Relaxed structures: Nb2N

Biaxial strain was applied to Nb2N in the (0001) plane. Positive strain is tensile. The atoms and the rest of the lattice relaxed, so that the only stress is the imposed one.

Nb2N (P-31m), -2.4% biaxial strain in the (0001) plane, relaxed in PBEsol:
{"group": "P-31m", "cell": {"a": 5.136, "c": 5.055}, "sites": [["N", "1a", 0, 0, 0], ["N", "2d", "1/3", "2/3", 0.5], ["Nb", "6k", 0, 0.334, 0.7518]]}

Nb2N (P-31m), -1.2% biaxial strain in the (0001) plane, relaxed in PBEsol:
{"group": "P-31m", "cell": {"a": 5.2, "c": 4.998}, "sites": [["N", "1a", 0, 0, 0], ["N", "2d", "1/3", "2/3", 0.5], ["Nb", "6k", 0, 0.3337, 0.7515]]}

Nb2N (P-31m), +1.2% biaxial strain in the (0001) plane, relaxed in PBEsol:
{"group": "P-31m", "cell": {"a": 5.326, "c": 4.899}, "sites": [["N", "1a", 0, 0, 0], ["N", "2d", "1/3", "2/3", 0.5], ["Nb", "6k", 0, 0.3332, 0.7506]]}

Nb2N (P-31m), +2.4% biaxial strain in the (0001) plane, relaxed in PBEsol:
{"group": "P-31m", "cell": {"a": 5.389, "c": 4.851}, "sites": [["N", "1a", 0, 0, 0], ["N", "2d", "1/3", "2/3", 0.5], ["Nb", "6k", 0, 0.3326, 0.75]]}

Nb2N (P-31m), +2.4% biaxial strain in the (0001) plane, other dimensions held, relaxed in PBEsol:
{"group": "P-31m", "cell": {"a": 5.389, "c": 4.95}, "sites": [["N", "1a", 0, 0, 0], ["N", "2d", "1/3", "2/3", 0.5], ["Nb", "6k", 0, 0.3327, 0.7498]]}
